Relaxed structures: SnGeTe2

In SnGeTe2, every Te atom was replaced by S or Se. Each began in the structure of SnGeTe2, and the atoms and the lattice relaxed within its symmetry.

SnGeTe2 (R3m), relaxed in PBE (VASP):
{"group": "R3m", "cell": {"a": 4.37, "c": 22.181}, "sites": [["Ge", "3a", 0, 0, 0.501], ["Sn", "3a", 0, 0, 0.0008], ["Te", "3a", 0, 0, 0.2328], ["Te", "3a", 0, 0, 0.7444]]}

SnGeSe2 (R3m), relaxed in PBE (VASP):
{"group": "R3m", "cell": {"a": 4.122, "c": 21.014}, "sites": [["Ge", "3a", 0, 0, 0.4986], ["Se", "3a", 0, 0, 0.256], ["Se", "3a", 0, 0, 0.7676], ["Sn", "3a", 0, 0, 0.9987]]}
